Relaxed structures: Pd3In

In Pd3In, a fraction x of the Pd atoms was replaced by Mg. Every composition used one cell of 8 atoms with 6 of these sites, and the atoms and the lattice relaxed.

MgPd2In (P4/mmm), relaxed in r2SCAN (VASP):
{"group": "P4/mmm", "cell": {"a": 4.498, "c": 3.289}, "sites": [["In", "1a", 0, 0, 0], ["Mg", "1c", 0.5, 0.5, 0], ["Pd", "2e", 0, 0.5, 0.5]]}

MgPd2In (P4/mmm), relaxed in PBEsol (VASP):
{"group": "P4/mmm", "cell": {"a": 4.465, "c": 3.28}, "sites": [["In", "1a", 0, 0, 0], ["Mg", "1c", 0.5, 0.5, 0], ["Pd", "2e", 0, 0.5, 0.5]]}

Mg2PdIn (P4/mmm), relaxed in r2SCAN (VASP):
{"group": "P4/mmm", "cell": {"a": 4.275, "c": 4.044}, "sites": [["In", "1a", 0, 0, 0], ["Mg", "2e", 0, 0.5, 0.5], ["Pd", "1c", 0.5, 0.5, 0]]}

Mg2PdIn (P4/mmm), relaxed in PBEsol (VASP):
{"group": "P4/mmm", "cell": {"a": 4.256, "c": 4.029}, "sites": [["In", "1a", 0, 0, 0], ["Mg", "2e", 0, 0.5, 0.5], ["Pd", "1c", 0.5, 0.5, 0]]}

Mg2PdIn (P4/mmm), relaxed in LDA (GPAW):
{"group": "P4/mmm", "cell": {"a": 4.216, "c": 3.934}, "sites": [["In", "1a", 0, 0, 0], ["Mg", "2e", 0, 0.5, 0.5], ["Pd", "1c", 0.5, 0.5, 0]]}

Mg2PdIn (P4/mmm), relaxed in MS2 (VASP):
{"group": "P4/mmm", "cell": {"a": 4.251, "c": 4.054}, "sites": [["In", "1a", 0, 0, 0], ["Mg", "2e", 0, 0.5, 0.5], ["Pd", "1c", 0.5, 0.5, 0]]}

Mg2PdIn (P4/mmm), relaxed in r2SCAN-L (VASP):
{"group": "P4/mmm", "cell": {"a": 4.276, "c": 4.062}, "sites": [["In", "1a", 0, 0, 0], ["Mg", "2e", 0, 0.5, 0.5], ["Pd", "1c", 0.5, 0.5, 0]]}

Mg5PdIn2 (I4/mmm), relaxed in PBEsol (VASP):
{"group": "I4/mmm", "cell": {"a": 6.136, "c": 8.463}, "sites": [["In", "4c", 0, 0.5, 0], ["Mg", "2b", 0, 0, 0.5], ["Mg", "8f", 0.25, 0.25, 0.25], ["Pd", "2a", 0, 0, 0]]}

Mg3In (Pm-3m), relaxed in r2SCAN (VASP):
{"group": "Pm-3m", "cell": {"a": 4.455}, "sites": [["In", "1a", 0, 0, 0], ["Mg", "3c", 0, 0.5, 0.5]]}

Mg3In (Pm-3m), relaxed in MS2 (VASP):
{"group": "Pm-3m", "cell": {"a": 4.455}, "sites": [["In", "1a", 0, 0, 0], ["Mg", "3c", 0, 0.5, 0.5]]}

Mg3In (Pm-3m), relaxed in r2SCAN-L (VASP):
{"group": "Pm-3m", "cell": {"a": 4.439}, "sites": [["In", "1a", 0, 0, 0], ["Mg", "3c", 0, 0.5, 0.5]]}

Mg3In (Pm-3m), relaxed in LDA (SIESTA):
{"group": "Pm-3m", "cell": {"a": 4.401}, "sites": [["In", "1a", 0, 0, 0], ["Mg", "3c", 0, 0.5, 0.5]]}
